Relaxed structures: NaYBi

Films of NaYBi were cut with (001) or (100) faces. Each has the bulk's composition, and bare surfaces. Indices refer to the conventional cell of the ordered crystal (I4/mmm). The in-plane lattice was held at the bulk's, and all atoms relaxed.

The (001) surface of NaYBi (I4/mmm), 8.3 Å film, relaxed in PBEsol (GPAW):
6
Lattice="4.7758 0 0 0 4.7758 0 0 0 18.9626" pbc="T T F"
Na 0 0 6.622
Bi 2.388 2.388 7.315
Y 2.388 0 9.481
Y 0 2.388 9.481
Bi 2.388 2.388 11.648
Na 0 0 12.341
